Relaxed structures: BaSi4O9

In BaSi4O9, one Si atom in 8 (4-fold site) was replaced by Rh, Re or Ir. All runs used one cell of 28 atoms, in which the atoms and the lattice relaxed.

Rh substituting for Si (4-fold site) in BaSi4O9 (P-6c2), 1 in 8, spin-polarized, relaxed in HSE06:
28
Lattice="6.5192 0.1553 -0.0541 -3.1251 5.6297 -0.0436 -0.077 -0.1171 9.4436" pbc="T T T"
Ba 0.004 0.074 0.127
O 1.679 3.76 0.741
O -0.529 5.156 0.873
O -0.516 2.657 1.073
O 4.767 0.934 2.09
Si 2.02 3.088 2.169
Si 5.03 2.536 2.264
O 3.643 3.418 2.326
O 1.807 1.505 2.389
Rh 0.008 5.635 2.556
O 1.197 4.035 3.282
O -0.769 2.455 3.762
O -1.003 4.941 3.915
Ba 6.349 0.195 4.645
Si -0.091 3.699 4.762
O 0.874 2.505 5.55
O 0.803 5.006 5.603
O -1.396 3.635 5.898
Si 3.603 0.163 7.018
O 2.106 0.799 6.985
Si 1.589 2.353 6.992
O 4.689 1.425 7.068
Si 4.514 3.074 7.135
O 2.892 3.329 7.091
O 0.594 2.404 8.251
O 0.756 4.93 8.281
O -1.519 3.671 8.523
Si 0.065 3.691 9.342

Rh substituting for Si (4-fold site) in BaSi4O9 (P-6c2), 1 in 8, spin-polarized, relaxed in PBEsol:
28
Lattice="6.4954 0.1317 -0.0507 -3.1338 5.6135 -0.0584 -0.0704 -0.1372 9.5025" pbc="T T T"
Ba 0.013 0.081 0.128
O 1.68 3.746 0.73
O -0.528 5.172 0.822
O -0.514 2.655 1.088
O 4.75 0.883 2.082
Si 1.975 3.053 2.169
Si 4.992 2.498 2.28
O 1.728 1.461 2.386
O 3.604 3.389 2.354
Rh -0.038 5.595 2.559
O 1.167 4.007 3.304
O -0.799 2.434 3.793
O -0.994 4.959 3.981
Ba 6.303 0.162 4.633
Si -0.084 3.667 4.793
O 0.861 2.437 5.571
O 0.835 4.946 5.634
O -1.388 3.638 5.936
O 2.097 0.742 7.035
Si 1.573 2.304 7.03
Si 3.611 0.127 7.062
O 4.701 1.389 7.097
O 2.872 3.298 7.131
Si 4.5 3.038 7.178
O 0.573 2.354 8.3
O 0.782 4.886 8.321
O -1.529 3.652 8.584
Si 0.065 3.665 9.388

Rh substituting for Si (4-fold site) in BaSi4O9 (P-6c2), 1 in 8, spin-polarized, relaxed in r2SCAN:
28
Lattice="6.521 0.1421 -0.0561 -3.1374 5.6285 -0.0487 -0.0794 -0.1265 9.4646" pbc="T T T"
Ba 0.01 0.079 0.114
O 1.674 3.758 0.745
O -0.526 5.178 0.833
O -0.528 2.675 1.079
O 4.774 0.915 2.078
Si 2.004 3.077 2.173
Si 5.022 2.521 2.265
O 3.63 3.398 2.338
O 1.761 1.493 2.386
Rh -0.017 5.626 2.554
O 1.193 4.018 3.301
O -0.783 2.454 3.768
O -1.004 4.949 3.946
Ba 6.333 0.163 4.636
Si -0.092 3.684 4.775
O 0.865 2.48 5.563
O 0.801 4.981 5.62
O -1.403 3.627 5.907
Si 3.607 0.146 7.034
O 2.105 0.774 7.008
Si 1.582 2.33 7.007
O 4.692 1.408 7.078
Si 4.507 3.057 7.143
O 2.883 3.313 7.102
O 0.591 2.387 8.272
O 0.762 4.91 8.289
O -1.523 3.661 8.534
Si 0.061 3.684 9.356

Rh substituting for Si (4-fold site) in BaSi4O9 (P-6c2), 1 in 8, spin-polarized, relaxed in r2SCAN+D3(BJ)-ATM:
28
Lattice="6.5072 0.1404 -0.0541 -3.1319 5.6153 -0.0511 -0.0764 -0.1289 9.4459" pbc="T T T"
Ba 0.01 0.081 0.109
O 1.675 3.749 0.74
O -0.526 5.171 0.826
O -0.523 2.672 1.08
O 4.765 0.908 2.068
Si 1.998 3.068 2.168
Si 5.011 2.511 2.262
O 3.622 3.389 2.337
O 1.75 1.486 2.381
Rh -0.019 5.613 2.548
O 1.187 4.006 3.294
O -0.785 2.442 3.764
O -1.005 4.937 3.939
Ba 6.32 0.156 4.63
Si -0.089 3.673 4.762
O 0.868 2.468 5.547
O 0.804 4.967 5.604
O -1.395 3.622 5.897
Si 3.604 0.142 7.021
O 2.1 0.766 6.996
Si 1.579 2.32 6.992
O 4.688 1.402 7.064
Si 4.499 3.048 7.131
O 2.878 3.305 7.088
O 0.587 2.377 8.254
O 0.766 4.895 8.271
O -1.522 3.652 8.522
Si 0.063 3.674 9.337

Re substituting for Si (4-fold site) in BaSi4O9 (P-6c2), 1 in 8, spin-polarized, relaxed in HSE06:
28
Lattice="6.5177 0.1389 -0.0062 -3.1394 5.6215 0.0324 -0.0103 0.0499 9.5318" pbc="T T T"
Ba 6.406 0.263 0.042
O -0.857 5.133 0.741
O -0.744 2.606 0.968
O 1.259 4.067 1.361
Re -0.019 5.647 2.277
O 4.827 0.933 2.382
O 1.721 1.531 2.424
Si 5.037 2.57 2.383
O 3.618 3.4 2.383
Si 1.983 3.117 2.529
O -0.613 2.635 3.724
O 1.576 3.83 3.929
O -0.655 5.155 3.925
Ba -0.026 0.097 4.685
Si 0.059 3.813 4.873
O -1.491 3.773 5.744
O 0.666 2.532 5.927
O 0.79 5.056 5.898
O 4.734 1.546 7.147
Si 4.539 3.19 7.083
O 2.919 3.445 7.139
Si 3.654 0.282 7.184
O 2.153 0.915 7.223
Si 1.619 2.465 7.221
O -1.37 3.787 8.367
O 0.871 5.094 8.564
O 0.873 2.6 8.653
Si -0.027 3.845 9.461

Re substituting for Si (4-fold site) in BaSi4O9 (P-6c2), 1 in 8, spin-polarized, relaxed in PBEsol:
28
Lattice="6.5065 0.127 -0.0086 -3.1435 5.5902 0.036 -0.014 0.0534 9.5682" pbc="T T T"
Ba 6.396 0.246 0.048
O -0.866 5.122 0.743
O -0.756 2.571 0.957
O 1.248 4.052 1.365
Re -0.025 5.617 2.29
O 4.855 0.88 2.394
O 1.673 1.49 2.433
Si 5.027 2.539 2.388
O 3.603 3.372 2.387
Si 1.962 3.084 2.542
O -0.618 2.608 3.747
O 1.578 3.803 3.955
O -0.664 5.155 3.95
Ba -0.036 0.095 4.694
Si 0.05 3.795 4.893
O -1.51 3.78 5.755
O 0.803 5.028 5.916
O 0.635 2.499 5.951
Si 4.524 3.183 7.106
Si 3.653 0.275 7.213
O 2.137 0.889 7.247
O 4.742 1.537 7.179
Si 1.601 2.446 7.249
O 2.897 3.444 7.161
O -1.38 3.802 8.4
O 0.884 5.065 8.607
O 0.858 2.564 8.694
Si -0.033 3.826 9.499

Re substituting for Si (4-fold site) in BaSi4O9 (P-6c2), 1 in 8, spin-polarized, relaxed in r2SCAN:
28
Lattice="6.5243 0.1321 -0.0049 -3.1481 5.6104 0.035 -0.0087 0.0551 9.5369" pbc="T T T"
Ba 6.412 0.235 0.039
O -0.858 5.129 0.741
O -0.749 2.597 0.97
O 1.265 4.054 1.35
Re -0.022 5.647 2.282
O 4.857 0.908 2.397
O 1.688 1.517 2.427
Si 5.042 2.553 2.387
O 3.616 3.375 2.383
Si 1.977 3.103 2.527
O -0.625 2.641 3.731
O 1.573 3.821 3.927
O -0.657 5.17 3.943
Ba -0.032 0.1 4.697
Si 0.056 3.813 4.877
O -1.493 3.778 5.753
O 0.663 2.529 5.931
O 0.798 5.048 5.902
Si 4.54 3.19 7.092
O 2.918 3.446 7.145
Si 3.661 0.283 7.186
O 2.155 0.908 7.222
O 4.743 1.546 7.153
Si 1.618 2.459 7.225
O -1.375 3.789 8.378
O 0.87 5.084 8.568
O 0.871 2.59 8.657
Si -0.025 3.838 9.469

Re substituting for Si (4-fold site) in BaSi4O9 (P-6c2), 1 in 8, spin-polarized, relaxed in r2SCAN+D3(BJ)-ATM:
28
Lattice="6.5104 0.1309 -0.0061 -3.1421 5.5953 0.0366 -0.0105 0.0568 9.5212" pbc="T T T"
Ba 6.399 0.23 0.037
O -0.858 5.119 0.738
O -0.75 2.587 0.966
O 1.26 4.044 1.348
Re -0.023 5.635 2.279
O 4.853 0.899 2.395
O 1.675 1.51 2.421
Si 5.03 2.543 2.382
O 3.607 3.366 2.377
Si 1.971 3.094 2.523
O -0.624 2.635 3.726
O 1.571 3.81 3.923
O -0.657 5.163 3.94
Ba -0.034 0.1 4.692
Si 0.055 3.805 4.869
O -1.494 3.773 5.741
O 0.655 2.521 5.923
O 0.798 5.035 5.893
O 4.735 1.543 7.141
Si 4.529 3.184 7.078
O 2.908 3.441 7.133
Si 3.654 0.283 7.174
O 2.148 0.903 7.209
Si 1.612 2.452 7.214
O -1.372 3.785 8.363
O 0.869 2.58 8.648
O 0.871 5.07 8.556
Si -0.025 3.829 9.455

Ir substituting for Si (4-fold site) in BaSi4O9 (P-6c2), 1 in 8, spin-polarized, relaxed in HSE06:
28
Lattice="6.5103 0.1419 0.0774 -3.1322 5.606 0.0531 0.1103 0.1516 9.5391" pbc="T T T"
Ba 6.347 0.214 0.116
O -0.936 5.025 0.762
O -0.734 2.524 0.983
O 1.248 4.1 1.491
Ir 0.03 5.666 2.192
O 1.82 1.566 2.406
O 3.678 3.469 2.437
Si 5.068 2.593 2.517
Si 2.053 3.148 2.613
O 4.804 0.99 2.708
O -0.483 2.75 3.69
O 1.731 3.813 4.047
O -0.441 5.255 3.951
Ba 0.078 0.16 4.637
Si 0.195 3.886 4.891
O -1.383 3.859 5.723
O 0.72 2.576 5.974
O 0.905 5.095 5.97
Si 4.624 3.249 7.125
Si 3.741 0.346 7.218
O 4.819 1.608 7.195
Si 1.703 2.521 7.243
O 3.004 3.499 7.159
O 2.239 0.972 7.256
O -1.304 3.813 8.361
O 0.942 5.143 8.629
O 0.969 2.665 8.685
Si 0.015 3.877 9.458

Ir substituting for Si (4-fold site) in BaSi4O9 (P-6c2), 1 in 8, spin-polarized, relaxed in PBEsol:
28
Lattice="6.4887 0.1271 0.0666 -3.1345 5.5923 0.0679 0.093 0.1663 9.5744" pbc="T T T"
Ba 6.308 0.208 0.136
O -0.937 5.045 0.738
O -0.761 2.506 0.979
O 1.208 4.085 1.486
Ir -0.01 5.648 2.207
O 1.749 1.535 2.426
O 3.637 3.455 2.425
Si 5.03 2.571 2.515
Si 2.007 3.128 2.63
O 4.787 0.955 2.729
O -0.484 2.749 3.698
O -0.458 5.273 4
O 1.725 3.814 4.072
Ba 0.072 0.174 4.657
Si 0.18 3.889 4.916
O -1.408 3.87 5.732
O 0.685 2.562 6
O 0.913 5.087 5.995
Si 4.602 3.249 7.147
Si 3.731 0.343 7.243
O 4.817 1.604 7.228
O 2.975 3.503 7.187
O 2.213 0.951 7.274
Si 1.677 2.509 7.276
O -1.302 3.844 8.391
O 0.953 2.634 8.736
O 0.959 5.125 8.67
Si 0.015 3.876 9.503

Ir substituting for Si (4-fold site) in BaSi4O9 (P-6c2), 1 in 8, spin-polarized, relaxed in r2SCAN:
28
Lattice="6.5141 0.1337 0.0769 -3.141 5.6043 0.0586 0.1092 0.16 9.547" pbc="T T T"
Ba 6.34 0.197 0.126
O -0.938 5.034 0.747
O -0.742 2.525 0.988
O 1.245 4.091 1.481
Ir 0.014 5.667 2.196
O 1.784 1.56 2.412
O 3.67 3.457 2.433
Si 5.065 2.585 2.521
Si 2.043 3.144 2.615
O 4.815 0.979 2.723
O -0.493 2.766 3.694
O 1.727 3.814 4.049
O -0.443 5.276 3.98
Ba 0.079 0.167 4.655
Si 0.192 3.892 4.9
O -1.386 3.865 5.733
O 0.717 2.578 5.982
O 0.911 5.094 5.979
Si 4.623 3.25 7.135
Si 3.746 0.346 7.222
O 4.825 1.608 7.203
O 3.001 3.5 7.168
O 2.239 0.966 7.256
Si 1.7 2.516 7.252
O -1.304 3.818 8.372
O 0.943 5.137 8.633
O 0.97 2.658 8.697
Si 0.018 3.877 9.467

Ir substituting for Si (4-fold site) in BaSi4O9 (P-6c2), 1 in 8, spin-polarized, relaxed in r2SCAN+D3(BJ)-ATM:
28
Lattice="6.4995 0.133 0.0729 -3.1345 5.5911 0.0622 0.1032 0.1627 9.5266" pbc="T T T"
Ba 6.325 0.194 0.12
O -0.938 5.026 0.742
O -0.745 2.515 0.985
O 1.235 4.081 1.474
Ir 0.008 5.658 2.192
O 1.769 1.555 2.405
O 3.657 3.45 2.421
Si 5.05 2.578 2.513
Si 2.033 3.137 2.608
O 4.803 0.974 2.721
O -0.492 2.763 3.685
O 1.723 3.808 4.041
O -0.448 5.27 3.976
Ba 0.074 0.17 4.652
Si 0.188 3.886 4.89
O -1.39 3.86 5.718
O 0.708 2.572 5.971
O 0.909 5.084 5.966
Si 4.61 3.246 7.117
Si 3.737 0.347 7.205
O 2.229 0.961 7.238
O 4.815 1.606 7.185
Si 1.693 2.511 7.239
O 2.99 3.497 7.153
O -1.3 3.814 8.354
O 0.943 5.126 8.618
O 0.969 2.649 8.685
Si 0.019 3.871 9.453
